Relaxed structures: InAl4P5

In InAl4P5, one In atom in 5 was replaced by Ge, Cd or Sn. All runs used one cell of 50 atoms, in which the atoms and the lattice relaxed.

InAl4P5 (I-4m2), relaxed in HSE06:
{"group": "I-4m2", "cell": {"a": 3.928, "c": 27.819}, "sites": [["Al", "4e", 0, 0, 0.1045], ["Al", "4e", 0, 0, 0.2985], ["In", "2b", 0, 0, 0.5], ["P", "2d", 0, 0.5, 0.75], ["P", "4f", 0, 0.5, 0.153], ["P", "4f", 0, 0.5, 0.5567]]}

Ge substituting for In in InAl4P5 (I-4m2), 1 in 5, relaxed in r2SCAN:
{"group": "I-4", "cell": {"a": 8.761, "c": 27.769}, "sites": [["Al", "4e", 0, 0, 0.2018], ["Al", "4e", 0, 0, 0.3955], ["Al", "8g", 0.0979, 0.7018, 0.896], ["Al", "8g", 0.0992, 0.7001, 0.7014], ["Al", "8g", 0.0998, 0.6996, 0.2988], ["Al", "8g", 0.1004, 0.7016, 0.1038], ["Ge", "2a", 0, 0, 0], ["In", "8g", 0.1045, 0.6999, 0.5007], ["P", "2d", 0, 0.5, 0.75], ["P", "4f", 0, 0.5, 0.1518], ["P", "4f", 0, 0.5, 0.5569], ["P", "8g", 0.0952, 0.1901, 0.0544], ["P", "8g", 0.0959, 0.2018, 0.4434], ["P", "8g", 0.1, 0.2003, 0.2501], ["P", "8g", 0.1005, 0.1998, 0.847], ["P", "8g", 0.1014, 0.2008, 0.6523]]}

Ge substituting for In in InAl4P5 (I-4m2), 1 in 5, relaxed in PBEsol:
{"group": "I-4", "cell": {"a": 8.742, "c": 27.672}, "sites": [["Al", "4e", 0, 0, 0.2018], ["Al", "4e", 0, 0, 0.3955], ["Al", "8g", 0.0975, 0.7019, 0.8961], ["Al", "8g", 0.0988, 0.7001, 0.7013], ["Al", "8g", 0.0995, 0.6995, 0.2989], ["Al", "8g", 0.1006, 0.7019, 0.1036], ["Ge", "2a", 0, 0, 0], ["In", "8g", 0.1045, 0.7003, 0.5009], ["P", "2d", 0, 0.5, 0.75], ["P", "4f", 0, 0.5, 0.1515], ["P", "4f", 0, 0.5, 0.5567], ["P", "8g", 0.095, 0.1895, 0.0537], ["P", "8g", 0.0953, 0.2019, 0.4435], ["P", "8g", 0.1001, 0.2004, 0.2501], ["P", "8g", 0.1006, 0.1997, 0.847], ["P", "8g", 0.1019, 0.201, 0.6522]]}

Ge substituting for In in InAl4P5 (I-4m2), 1 in 5, relaxed in HSE06:
{"group": "I-4", "cell": {"a": 8.755, "c": 27.717}, "sites": [["Al", "4f", 0, 0.5, 0.0482], ["Al", "4f", 0, 0.5, 0.6454], ["Al", "8g", 0.0975, 0.2018, 0.146], ["Al", "8g", 0.0989, 0.2001, 0.9514], ["Al", "8g", 0.0996, 0.1995, 0.5488], ["Al", "8g", 0.1007, 0.2018, 0.3537], ["Ge", "2c", 0, 0.5, 0.25], ["In", "8g", 0.1042, 0.2002, 0.7509], ["P", "2a", 0, 0, 0], ["P", "4e", 0, 0, 0.1933], ["P", "4e", 0, 0, 0.4017], ["P", "8g", 0.0948, 0.6895, 0.3038], ["P", "8g", 0.0955, 0.7017, 0.6934], ["P", "8g", 0.1001, 0.7003, 0.5001], ["P", "8g", 0.1006, 0.6997, 0.097], ["P", "8g", 0.1019, 0.701, 0.9023]]}

Cd substituting for In in InAl4P5 (I-4m2), 1 in 5, spin-polarized, relaxed in r2SCAN:
{"group": "I-4", "cell": {"a": 8.756, "c": 28.022}, "sites": [["Al", "4e", 0, 0, 0.2013], ["Al", "4e", 0, 0, 0.3956], ["Al", "8g", 0.0988, 0.6996, 0.1048], ["Al", "8g", 0.1, 0.7004, 0.2983], ["Al", "8g", 0.1003, 0.7002, 0.7017], ["Al", "8g", 0.1009, 0.7002, 0.8953], ["Cd", "2a", 0, 0, 0], ["In", "8g", 0.1041, 0.6983, 0.4996], ["P", "2d", 0, 0.5, 0.75], ["P", "4f", 0, 0.5, 0.1537], ["P", "4f", 0, 0.5, 0.5568], ["P", "8g", 0.0991, 0.1996, 0.6533], ["P", "8g", 0.0993, 0.1985, 0.0579], ["P", "8g", 0.0995, 0.201, 0.4433], ["P", "8g", 0.1, 0.1997, 0.2498], ["P", "8g", 0.1002, 0.2006, 0.8469]]}

Cd substituting for In in InAl4P5 (I-4m2), 1 in 5, spin-polarized, relaxed in PBEsol:
{"group": "I-4", "cell": {"a": 8.742, "c": 27.911}, "sites": [["Al", "4e", 0, 0, 0.2012], ["Al", "4e", 0, 0, 0.3959], ["Al", "8g", 0.0986, 0.6998, 0.1045], ["Al", "8g", 0.1, 0.7004, 0.2984], ["Al", "8g", 0.1003, 0.7002, 0.7016], ["Al", "8g", 0.101, 0.7004, 0.8956], ["Cd", "2a", 0, 0, 0], ["In", "8g", 0.1039, 0.6982, 0.4995], ["P", "2d", 0, 0.5, 0.75], ["P", "4f", 0, 0.5, 0.1535], ["P", "4f", 0, 0.5, 0.5566], ["P", "8g", 0.0989, 0.1976, 0.0574], ["P", "8g", 0.0991, 0.1996, 0.6531], ["P", "8g", 0.0999, 0.2009, 0.4435], ["P", "8g", 0.0999, 0.1997, 0.2498], ["P", "8g", 0.1002, 0.2006, 0.8471]]}

Cd substituting for In in InAl4P5 (I-4m2), 1 in 5, spin-polarized, relaxed in HSE06:
{"group": "I-4", "cell": {"a": 8.751, "c": 28.015}, "sites": [["Al", "4e", 0, 0, 0.2013], ["Al", "4e", 0, 0, 0.3956], ["Al", "8g", 0.0991, 0.6994, 0.105], ["Al", "8g", 0.1001, 0.7004, 0.2983], ["Al", "8g", 0.1003, 0.7002, 0.7018], ["Al", "8g", 0.1008, 0.6999, 0.8952], ["Cd", "2a", 0, 0, 0], ["In", "8g", 0.1043, 0.6984, 0.4998], ["P", "2d", 0, 0.5, 0.75], ["P", "4f", 0, 0.5, 0.1538], ["P", "4f", 0, 0.5, 0.5568], ["P", "8g", 0.099, 0.1995, 0.6533], ["P", "8g", 0.0991, 0.2011, 0.4433], ["P", "8g", 0.0994, 0.1988, 0.0581], ["P", "8g", 0.0999, 0.1997, 0.2498], ["P", "8g", 0.1003, 0.2007, 0.8468]]}

Sn substituting for In in InAl4P5 (I-4m2), 1 in 5, relaxed in r2SCAN:
{"group": "I-4", "cell": {"a": 8.779, "c": 27.851}, "sites": [["Al", "4e", 0, 0, 0.2018], ["Al", "4e", 0, 0, 0.3951], ["Al", "8g", 0.0983, 0.699, 0.8949], ["Al", "8g", 0.0996, 0.7001, 0.7017], ["Al", "8g", 0.1001, 0.6999, 0.2984], ["Al", "8g", 0.1019, 0.6998, 0.1049], ["In", "8g", 0.0992, 0.7014, 0.5009], ["P", "2d", 0, 0.5, 0.75], ["P", "4f", 0, 0.5, 0.1528], ["P", "4f", 0, 0.5, 0.557], ["P", "8g", 0.098, 0.2005, 0.443], ["P", "8g", 0.0999, 0.2001, 0.2501], ["P", "8g", 0.1002, 0.1998, 0.8468], ["P", "8g", 0.1003, 0.2004, 0.0567], ["P", "8g", 0.1005, 0.2001, 0.6529], ["Sn", "2a", 0, 0, 0]]}

Sn substituting for In in InAl4P5 (I-4m2), 1 in 5, relaxed in PBEsol:
{"group": "I-4", "cell": {"a": 8.762, "c": 27.763}, "sites": [["Al", "4e", 0, 0, 0.2018], ["Al", "4e", 0, 0, 0.3952], ["Al", "8g", 0.0982, 0.699, 0.895], ["Al", "8g", 0.0995, 0.7001, 0.7016], ["Al", "8g", 0.1, 0.6998, 0.2985], ["Al", "8g", 0.102, 0.6999, 0.1048], ["In", "8g", 0.0993, 0.7015, 0.501], ["P", "2d", 0, 0.5, 0.75], ["P", "4f", 0, 0.5, 0.1526], ["P", "4f", 0, 0.5, 0.5568], ["P", "8g", 0.0977, 0.2006, 0.4432], ["P", "8g", 0.1, 0.2002, 0.2501], ["P", "8g", 0.1003, 0.1998, 0.8468], ["P", "8g", 0.1005, 0.2006, 0.0564], ["P", "8g", 0.1006, 0.2001, 0.6528], ["Sn", "2a", 0, 0, 0]]}

Sn substituting for In in InAl4P5 (I-4m2), 1 in 5, relaxed in HSE06:
{"group": "I-4", "cell": {"a": 8.769, "c": 27.856}, "sites": [["Al", "4e", 0, 0, 0.2018], ["Al", "4e", 0, 0, 0.3951], ["Al", "8g", 0.0984, 0.699, 0.8949], ["Al", "8g", 0.0995, 0.7001, 0.7017], ["Al", "8g", 0.1, 0.6999, 0.2984], ["Al", "8g", 0.1019, 0.6997, 0.1049], ["In", "8g", 0.0995, 0.7013, 0.5009], ["P", "2d", 0, 0.5, 0.75], ["P", "4f", 0, 0.5, 0.1528], ["P", "4f", 0, 0.5, 0.5569], ["P", "8g", 0.0979, 0.2006, 0.4432], ["P", "8g", 0.1, 0.2001, 0.25], ["P", "8g", 0.1003, 0.2002, 0.0566], ["P", "8g", 0.1003, 0.1999, 0.8468], ["P", "8g", 0.1005, 0.2001, 0.6529], ["Sn", "2a", 0, 0, 0]]}
